Computed properties of Sn2ZrGeP4 (Cm)

Sn2ZrGeP4 was built from Sn2ZrGeN4 (Cm; itself made from SnGeN2 by substitution) by replacing N by P.

Method
PBEsol: plane-wave DFT (VASP), gave the structure
HSE06@PBE: hybrid DFT (GPAW), at the PBEsol geometry
rSCAN: meta-GGA DFT (VASP), relaxed for itself

Computing times, on virtual CPUs of a shared Intel Xeon server
Method | k-points | One run
PBEsol (VASP) | 5×5×5 | not given
rSCAN (VASP) | 5×5×5 | not given
HSE06@PBE (GPAW) | 3×3×3 | 3.4 min on 4 CPUs
One run is the wall time to compute the 8-atom cell from scratch, at fixed geometry with those k-points, plus any analysis of its bands, orbitals and charges, which differs between methods.

A machine-learned potential finds that this structure, once disturbed, distorts and gains at least 31 meV per atom. The formation energy's elemental references include orthorhombic P.

Structure
data_Sn2ZrGeP4
_symmetry_space_group_name_H-M 'Cm'
_symmetry_Int_Tables_number 8
_cell_length_a 10.944
_cell_length_b 6.965
_cell_length_c 6.421
_cell_angle_alpha 90
_cell_angle_beta 123.5
_cell_angle_gamma 90
loop_
_atom_site_label
_atom_site_fract_x
_atom_site_fract_y
_atom_site_fract_z
P1 0.3674 0 0.0237
P2 0.6309 0 0.7431
P3 0.2446 0.2316 0.4275
Ge1 0.3898 0 0.3993
Zr1 0.6155 0 0.1157
Sn1 0.8854 0 0.7697
Sn2 0.1218 0 0.5933

Zr has 4 P at 2.44 to 2.53 Å; Sn has 3 P at 2.58 to 2.69 Å; Ge has 4 P at 2.29 to 2.34 Å.

Stability
At 0 K, PBEsol finds it unstable, with imaginary vibration at the zone centre (down to 60i cm⁻¹).

Properties
Method | Band gap (eV) | Formation energy (eV/atom) | Volume per atom (Å³) | Highest TO phonon at Γ (cm⁻¹)
PBEsol | 0.28 | −0.050 | 25.51 | 405
HSE06@PBE | 0.93 | n/a | n/a | n/a
rSCAN | 0.62 | n/a | 26.67 | n/a

The machine-learned potential PET-OMAD-S+D3(BJ) has no result, as it relaxes the crystal to another structure.